Relaxed structures: SrRuSi2

The outermost plane of Ru on both faces of a (010) film of SrRuSi2 was replaced by Fe, Co or Os. The film has 16 atoms in its cell. They relaxed, at the in-plane lattice that an earlier step gave it.

A (010) film of SrRuSi2, about 8 Å thick (on the ordered crystal's own axes), relaxed in PBEsol:
16
Lattice="8.3553 0.0013 0 -1.0313 4.4878 0 0 0 19.0394" pbc="T T F"
Sr 1.685 0.425 6.274
Si 3.676 3.866 6.466
Ru 4.852 1.775 6.588
Si 7.123 2.149 6.594
Si 0.326 2.442 8.34
Ru 2.708 2.824 8.368
Si 4.019 0.819 8.516
Sr 5.83 4.122 8.647
Sr 1.494 0.367 10.392
Si 3.305 3.67 10.524
Ru 4.616 1.665 10.671
Si 6.998 2.047 10.699
Si 0.201 2.341 12.445
Ru 2.472 2.714 12.452
Si 3.648 0.623 12.574
Sr 5.639 4.064 12.766

A (010) film of SrRuSi2, about 8 Å thick (on the ordered crystal's own axes), with Fe for the outermost Ru, spin-polarized, relaxed in PBEsol:
16
Lattice="8.3553 0.0013 0 -1.0313 4.4878 0 0 0 19.4922" pbc="T T F"
Sr 1.723 0.412 6.491
Si 7.064 2.161 6.831
Si 3.738 3.94 6.77
Fe 4.841 1.84 6.94
Si 0.331 2.429 8.495
Ru 2.709 2.802 8.607
Si 3.998 0.79 8.748
Sr 5.856 4.153 8.918
Sr 1.468 0.336 10.575
Si 3.326 3.699 10.744
Ru 4.615 1.687 10.885
Si 6.993 2.06 10.997
Fe 2.483 2.649 12.552
Si 3.586 0.549 12.722
Si 0.259 2.328 12.661
Sr 5.601 4.077 13.002

A (010) film of SrRuSi2, about 8 Å thick (on the ordered crystal's own axes), with Co for the outermost Ru, relaxed in PBEsol:
16
Lattice="8.3553 0.0013 0 -1.0313 4.4878 0 0 0 19.4922" pbc="T T F"
Sr 1.806 0.444 6.455
Si 7.057 2.158 6.819
Si 3.813 3.939 6.759
Co 4.892 1.818 6.958
Si 0.379 2.447 8.4
Ru 2.744 2.827 8.572
Si 4.062 0.829 8.747
Sr 5.872 4.13 8.959
Sr 1.452 0.36 10.533
Si 3.262 3.66 10.745
Ru 4.58 1.662 10.921
Si 6.945 2.042 11.092
Co 2.432 2.671 12.534
Si 3.511 0.55 12.733
Si 0.267 2.331 12.673
Sr 5.518 4.045 13.037

A (010) film of SrRuSi2, about 8 Å thick (on the ordered crystal's own axes), with Os for the outermost Ru, relaxed in PBEsol:
16
Lattice="8.3553 0.0013 0 -1.0313 4.4878 0 0 0 19.4922" pbc="T T F"
Sr 1.711 0.438 6.485
Si 3.711 3.857 6.645
Os 4.86 1.766 6.833
Si 7.134 2.144 6.791
Si 0.322 2.453 8.573
Ru 2.715 2.831 8.573
Si 4.021 0.817 8.763
Sr 5.837 4.121 8.871
Sr 1.487 0.368 10.621
Si 3.303 3.672 10.729
Ru 4.609 1.658 10.919
Si 7.002 2.036 10.919
Si 0.19 2.345 12.701
Os 2.464 2.723 12.659
Si 3.613 0.632 12.847
Sr 5.613 4.051 13.007
